Relaxed structures: Pt2Ni

The outermost plane of Pt on both faces of a (0001) film of Pt2Ni was replaced by Rh, Pd or Ir. The film has 6 atoms in its cell. They relaxed, at the in-plane lattice that an earlier step gave it.

A (0001) film of Pt2Ni, about 13 Å thick ({111} on the underlying cubic axes), spin-polarized, relaxed in PBEsol (VASP):
6
Lattice="2.7087 0 0 -1.3544 2.3458 0 0 0 23.5667" pbc="T T F"
Pt 1.354 0.782 6.507
Ni 0 0 8.555
Pt 0 1.564 10.598
Pt 1.354 0.782 12.969
Ni 0 0 15.011
Pt 0 1.564 17.06

A (0001) film of Pt2Ni, about 13 Å thick ({111} on the underlying cubic axes), with Rh for the outermost Pt, spin-polarized, relaxed in PBEsol (VASP):
6
Lattice="2.7087 0 0 -1.3544 2.3458 0 0 0 23.5557" pbc="T T F"
Rh 1.354 0.782 6.557
Ni 0 0 8.513
Pt 0 1.564 10.59
Pt 1.354 0.782 12.966
Ni 0 0 15.042
Rh 0 1.564 16.999

A (0001) film of Pt2Ni, about 13 Å thick ({111} on the underlying cubic axes), with Pd for the outermost Pt, spin-polarized, relaxed in PBEsol (VASP):
6
Lattice="2.7087 0 0 -1.3544 2.3458 0 0 0 23.5557" pbc="T T F"
Pd 1.354 0.782 6.52
Ni 0 0 8.552
Pt 0 1.564 10.59
Pt 1.354 0.782 12.965
Ni 0 0 15.003
Pd 0 1.564 17.036

A (0001) film of Pt2Ni, about 13 Å thick ({111} on the underlying cubic axes), with Ir for the outermost Pt, spin-polarized, relaxed in PBEsol (VASP):
6
Lattice="2.7087 0 0 -1.3544 2.3458 0 0 0 23.5557" pbc="T T F"
Ir 1.354 0.782 6.553
Ni 0 0 8.518
Pt 0 1.564 10.592
Pt 1.354 0.782 12.963
Ni 0 0 15.038
Ir 0 1.564 17.002
